Crystal record: Sc6Cr2InS3 (C2/m)

Sc6Cr2InS3 was derived from Sc2InS (R-3m) by replacing 66.7% of the In by Ga in an ordered pattern, then replacing Ga by Cr.

We optimised the atoms and lattice with plane-wave r2SCAN in our DFT code, keeping the symmetry. For comparison we relaxed it with the hybrid HSE06 (our DFT code) and PBEsol (our DFT code).

Computing times, on virtual CPUs of a shared AMD EPYC server
Method | k-points | One run
r2SCAN (our DFT code) | 6×6×4 | 95 s on 2 CPUs
PBEsol (our DFT code) | 6×6×4 | 1.8 min on 1 CPU
r2SCAN+SOC (VASP) | 6×6×4 | not given
r2SCAN+rVV10 (our DFT code) | 6×6×4 | 62 s on 2 CPUs
HSE06 (our DFT code) | 6×6×4 | 2.6 min on 12 CPUs
One run is the wall time to compute the 12-atom cell from scratch, at fixed geometry with those k-points, plus any analysis of its bands, orbitals and charges, which differs between methods.

r2SCAN tends to overstate a metal's moments. The formation energy's elemental references include the S8 molecule. HSE06 tends to make a metal's bands too wide and its moments too large, so a GGA is often nearer to measurement. The density of states is a broadened average over interpolated bands, and can be 20% or more from the value at the Fermi level itself. Bulk Sc6Cr2InS3 was computed with parallel spins. At its relaxed geometry under PBEsol, the lower of two antiparallel starts ends about 105 meV per magnetic atom lower, so the moment, gap and stability given are not the ground state's. A review of the runs doubts the spin moment per atom, density of states and formation energy from PBEsol (CP2K), as the run may have ended in a false, metastable or unconverged electronic or spin state.

data_Sc6Cr2InS3
_symmetry_space_group_name_H-M 'C2/m'
_symmetry_Int_Tables_number 12
_cell_length_a 6.028
_cell_length_b 10.463
_cell_length_c 7.972
_cell_angle_alpha 90
_cell_angle_beta 104.75
_cell_angle_gamma 90
loop_
_atom_site_label
_atom_site_fract_x
_atom_site_fract_y
_atom_site_fract_z
S1 0 0.1653 0.5
S2 0 0.5 0.5
Sc1 0.2379 0 0.7045
Sc2 0.2657 0.1683 0.2947
Cr1 0 0.3336 0
In1 0 0 0

Property | r2SCAN | HSE06 | PBEsol
Formation energy (eV/atom) | −1.003 | −1.009 | −0.805
Spin moment per atom (μB) | 0.67 | 0.68 | 0.65
Volume per atom (Å³) | 20.26 | 20.36 | 19.28
Bulk modulus (GPa) | n/a | n/a | 72
Density of states within 0.4 eV of E_F (states/eV per atom) | 0.59 | 0.48 | 0.77

It has no band gap in r2SCAN. It has none in HSE06 either. Local-orbital PBEsol in the program CP2K disagrees on the spin moment per atom, giving 0.00 μB.

At 0 K, r2SCAN finds no imaginary vibration at the zone centre.